Relaxed structures: Pr2Ti2O5S2

In Pr2Ti2O5S2, every Ti atom was replaced by Zr or Sn. Each began in the structure of Pr2Ti2O5S2, and the atoms and the lattice relaxed within its symmetry.

Pr2Ti2O5S2 (I4/mmm), spin-polarized, relaxed in r2SCAN (VASP):
{"group": "I4/mmm", "cell": {"a": 3.855, "c": 23.317}, "sites": [["O", "2a", 0, 0, 0], ["O", "8g", 0, 0.5, 0.096], ["Pr", "4e", 0, 0, 0.3355], ["S", "4e", 0, 0, 0.2021], ["Ti", "4e", 0, 0, 0.0772]]}

Pr2Zr2O5S2 (I4/mmm), spin-polarized, relaxed in r2SCAN (VASP):
{"group": "I4/mmm", "cell": {"a": 3.997, "c": 24.147}, "sites": [["O", "2a", 0, 0, 0], ["O", "8g", 0, 0.5, 0.1049], ["Pr", "4e", 0, 0, 0.3284], ["S", "4e", 0, 0, 0.2052], ["Zr", "4e", 0, 0, 0.0811]]}

Pr2Sn2O5S2 (I4/mmm), spin-polarized, relaxed in r2SCAN (VASP):
{"group": "I4/mmm", "cell": {"a": 3.953, "c": 24.266}, "sites": [["O", "2a", 0, 0, 0], ["O", "8g", 0, 0.5, 0.104], ["Pr", "4e", 0, 0, 0.3294], ["S", "4e", 0, 0, 0.2039], ["Sn", "4e", 0, 0, 0.0792]]}

Pr2Sn2O5S2 (I4/mmm), held on the lattice of Pr2Ti2O5S2, spin-polarized, relaxed in PBEsol (our DFT code):
{"group": "I4/mmm", "cell": {"a": 3.814, "c": 22.891}, "sites": [["O", "2a", 0, 0, 0], ["O", "8g", 0, 0.5, 0.1076], ["Pr", "4e", 0, 0, 0.325], ["S", "4e", 0, 0, 0.2069], ["Sn", "4e", 0, 0, 0.0817]]}

Pr2Sn2O5S2 (I4/mmm), held on the lattice of Pr2Ti2O5S2, spin-polarized, relaxed in r2SCAN (VASP):
{"group": "I4/mmm", "cell": {"a": 3.855, "c": 23.318}, "sites": [["O", "2a", 0, 0, 0], ["O", "8g", 0, 0.5, 0.1051], ["Pr", "4e", 0, 0, 0.3277], ["S", "4e", 0, 0, 0.2057], ["Sn", "4e", 0, 0, 0.0807]]}
